Crystal record: Zr4Ta4Si3Ge (Amm2)

Zr4Ta4Si3Ge was derived from ZrTaGe (I4/mmm) by replacing 75% of the Ge by Si in an ordered pattern.

Our DFT code relaxed the cell in r2SCAN, with our DFT code's soft PAW datasets, plane waves to 500 eV, Gaussian smearing of 0.1 eV. That geometry also served for LDA (VASP). A copy was also relaxed with PBEsol (our DFT code) and the machine-learned potential PET-MAD-S 1.6.

Computing times, on virtual CPUs of a shared AMD EPYC server
Method | k-points | One run
r2SCAN (our DFT code) | 6×6×6 | 2.2 min on 1 CPU
PBEsol (our DFT code) | 6×6×6 | 75 s on 1 CPU
LDA (VASP) | 6×6×6 | not given
r2SCAN+D3(BJ)-ATM (our DFT code) | 6×6×6 | 77 s on 1 CPU
PET-MAD-S 1.6 | n/a | under 1 s on 1 CPU
One run is the wall time to compute the 12-atom cell from scratch, at fixed geometry with those k-points, plus any analysis of its bands, orbitals and charges, which differs between methods.

The density of states is a broadened average over interpolated bands, and can be 20% or more from the value at the Fermi level itself.

data_Zr4Ta4Si3Ge
_symmetry_space_group_name_H-M 'Amm2'
_symmetry_Int_Tables_number 38
_cell_length_a 5.445
_cell_length_b 5.445
_cell_length_c 14.789
_cell_angle_alpha 90
_cell_angle_beta 90
_cell_angle_gamma 90
loop_
_atom_site_label
_atom_site_fract_x
_atom_site_fract_y
_atom_site_fract_z
Si1 0 0 0.632
Si2 0.5 0 0.1326
Si3 0.5 0 0.8682
Ge1 0 0 0.3659
Zr1 0 0 0.8221
Zr2 0.5 0 0.3224
Zr3 0.5 0 0.6777
Zr4 0 0 0.1757
Ta1 0.2507 0.2492 0.0009

At 0 K, PET-MAD-S 1.6 finds it unstable, with imaginary vibration at the zone centre (down to 36i cm⁻¹).

Property | r2SCAN | PBEsol | PET-MAD-S 1.6 | LDA
Formation energy (eV/atom) | −0.755 | −0.750 | −0.744 | n/a
Volume per atom (Å³) | 18.27 | 17.86 | 18.30 | n/a
Density of states within 0.4 eV of E_F (states/eV per atom) | 0.47 | 0.51 | n/a | 0.53

It has no band gap in r2SCAN, and the states at the Fermi level are mainly Ta d and Zr d.